Relaxed structures: GaAl3N4

In GaAl3N4, every Ga atom was replaced by B or Sc. Each began in the structure of GaAl3N4, and the atoms and the lattice relaxed within its symmetry.

ScAl3N4 (P-43m), held on the lattice of GaAl3N4, relaxed in PBE (VASP):
{"group": "P-43m", "cell": {"a": 4.437}, "sites": [["Al", "3c", 0, 0.5, 0.5], ["N", "4e", 0.2636, 0.2636, 0.2636], ["Sc", "1a", 0, 0, 0]]}
